Relaxed structures: MgLa14Bi

One point defect at a time was put into MgLa14Bi: La vacancy (site 1 of 5); Mg-on-La antisite (site 5 of 5). The perfect cell has 32 atoms. Its lattice was held, and the atoms relaxed.

A neutral La vacancy (site 1 of 5) in MgLa14Bi (P4/mmm), 32-atom cell, relaxed in r2SCAN:
{"group": "I4/mmm", "cell": {"a": 10.245, "c": 21.367}, "sites": [["Bi", "4d", 0, 0.5, 0.25], ["La", "2b", 0, 0, 0.5], ["La", "4c", 0, 0.5, 0], ["La", "8f", 0.25, 0.25, 0.25], ["La", "8h", 0.2409, 0.2409, 0], ["La", "16n", 0, 0.2537, 0.3725], ["La", "16n", 0, 0.2596, 0.1302], ["Mg", "4e", 0, 0, 0.2497]]}

A neutral La vacancy (site 1 of 5) in MgLa14Bi (P4/mmm), 32-atom cell, relaxed in PBEsol:
{"group": "I4/mmm", "cell": {"a": 10.041, "c": 20.624}, "sites": [["Bi", "4d", 0, 0.5, 0.25], ["La", "2b", 0, 0, 0.5], ["La", "4c", 0, 0.5, 0], ["La", "8f", 0.25, 0.25, 0.25], ["La", "8h", 0.2454, 0.2454, 0], ["La", "16n", 0, 0.2539, 0.3737], ["La", "16n", 0, 0.2562, 0.1279], ["Mg", "4e", 0, 0, 0.2501]]}

A neutral Mg-on-La antisite (site 5 of 5) in MgLa14Bi (P4/mmm), 32-atom cell, relaxed in r2SCAN (doubtful: the cells may differ in a second way, such as a distortion that only some of them made, so their differences needn't come from the stated change):
32
Lattice="-7.2443 7.2443 0 7.2443 7.2443 0 0 -7.2443 -10.6834" pbc="T T T"
La -3.458 -3.458 -10.681
La 0.231 -3.852 -10.621
La -0.24 -0.24 -10.614
La 3.434 0.139 -10.575
La -3.852 0.231 -10.621
La 0.139 3.434 -10.575
La -1.842 -1.842 -8.073
La -1.831 5.414 -8.053
La 1.804 1.804 -7.961
La 1.813 -1.994 -7.893
Mg -5.527 1.717 -7.876
La -1.994 1.813 -7.893
La 5.513 1.824 -7.897
La 1.824 5.513 -7.897
La 0.043 -3.565 -5.434
La -3.565 0.043 -5.434
Mg 0.004 0.004 -5.424
Bi 3.655 3.655 -5.386
Bi -3.565 3.679 -5.271
La 0.017 3.755 -5.343
La -3.489 7.261 -5.343
Mg 0.041 7.285 -5.344
La 1.767 1.767 -2.926
La 1.854 5.437 -2.76
La 5.457 5.457 -2.785
La -1.808 9.098 -2.76
La -1.86 1.841 -2.738
La -5.403 5.384 -2.738
La 1.796 9.041 -2.67
La -1.8 5.444 -2.603
La 3.881 3.881 -0.056
La 6.962 6.962 -0.062

A neutral Mg-on-La antisite (site 5 of 5) in MgLa14Bi (P4/mmm), 32-atom cell, relaxed in PBEsol:
32
Lattice="-7.0999 7.0999 0 7.0999 7.0999 0 0 -7.0999 -10.3119" pbc="T T T"
La 0.062 -3.599 -10.273
La -0.04 -0.04 -10.293
La -3.599 0.062 -10.273
La 3.523 0.024 -10.233
La 0.024 3.523 -10.233
La 1.771 -1.884 -7.669
La -1.79 -1.79 -7.743
Mg -5.379 1.72 -7.708
La -1.884 1.771 -7.669
La 1.785 1.785 -7.72
La 5.379 1.801 -7.663
La -1.793 5.307 -7.734
La 1.801 5.379 -7.663
La 0.027 -3.555 -5.213
La -3.555 0.027 -5.213
Mg -0.003 -0.003 -5.177
La 0.002 3.565 -5.153
Bi 3.567 3.567 -5.172
La -3.535 7.102 -5.153
Mg 0.01 7.11 -5.158
Bi -3.527 3.573 -5.129
La 1.779 1.779 -2.677
La -1.823 1.809 -2.613
La -5.291 5.277 -2.613
La 1.8 5.329 -2.623
La 5.326 5.326 -2.628
La -1.771 8.9 -2.623
La 1.782 8.881 -2.577
La -1.767 5.333 -2.529
La 3.62 3.62 -0.063
La 7.026 7.026 -0.11
La -3.528 3.572 -0.005
